BeGeN2 (I-42d)

The starting structure is a calculated one from the Alexandria database (agm002138671).

r2SCAN: meta-GGA DFT (VASP), gave the structure
HSE06: hybrid DFT (VASP), at the r2SCAN geometry

Computing times, on virtual CPUs of a shared Intel Xeon server
Method | k-points | One run
r2SCAN (VASP) | 8×8×8 | not given
r2SCAN+D3(BJ) (GPAW) | 8×8×8 | 4.5 min on 2 CPUs
MS1 (VASP) | 8×8×8 | not given
DD-PBE0 (VASP) | 5×5×5 | not given
HSE06 (VASP) | 5×5×5 | not given
HSE06+BSE (VASP) | 9×9×9 | not given
One run is the wall time to compute the 8-atom cell from scratch, at fixed geometry with those k-points, plus any analysis of its bands, orbitals and charges, which differs between methods. One run of DD-PBE0 (VASP) leaves out the run for its permittivity. The time of a method with +BSE in its name includes its semilocal bands and screening, but not the run whose gap it borrows.

A mobility here is the drift mobility that phonons alone allow, with no impurities, defects or alloy disorder; a Hall mobility can be 0.6 to 2 times that. It is from the Boltzmann equation at the r2SCAN geometry, with bands fitted to a separate HSE06 run and spin–orbit coupling added. The phonons and couplings are PBEsol's, as the program for them takes no meta-GGA. The phonons are adjusted to match the speeds of sound and zone-centre vibrations of r2SCAN (VASP), and PBEsol's permittivity is lowered by a rule tuned to measured ones. In tests with r2SCAN the mobility was 0.7 to 1.2 times the highest measured one for the purest crystals (Si, Ge, GaAs and InP). Across 33 crystals this ratio was typically 1.3, as it was with PBEsol, and between 0.8 and 5 in four cases out of five. A change of under about 10% can be numerical. For electrons, two kinds of valley lie so close in energy that HSE06's usual error could change the mobility greatly.

The crystal is tetragonal (I-42d). Its primitive cell in POSCAR format:
BeGeN2
1.0
-2.0912 2.0912 4.2195
2.0912 -2.0912 4.2195
2.0912 2.0912 -4.2195
Be N Ge
2 4 2
Direct
0.75 0.25 0.5
0 0 0
0.643 0.625 0.518
0.375 0.893 0.018
0.107 0.125 0.482
0.875 0.357 0.982
0.25 0.75 0.5
0.5 0.5 0

Property | Method and value
Band gap (eV) | r2SCAN gives 3.79, HSE06 gives 4.47
Formation energy (eV/atom) | r2SCAN gives −0.798
Volume per atom (Å³) | r2SCAN gives 9.23
Electron mobility at 300 K (mean over directions), in cm²/(V s) | r2SCAN gives 611

In r2SCAN the valence edge is mainly N p; the conduction edge is mainly Ge p and Ge d. Excitons were added by the Bethe-Salpeter equation (HSE06+BSE, in VASP), on PBEsol bands moved rigidly to the gap of HSE06. The equation's k-mesh and limited bands can put its refractive index 5% off, or 10% near the absorption edge. HSE06's gap is often 1 to 3 eV too narrow in a wide-gap crystal, and about 1 eV in a thin film, which puts the excitons too low by as much, and an index up to 15% too high. In HSE06+BSE, the mean refractive index at 589 nm is 2.33.

At 0 K, r2SCAN finds no imaginary vibration at the zone centre.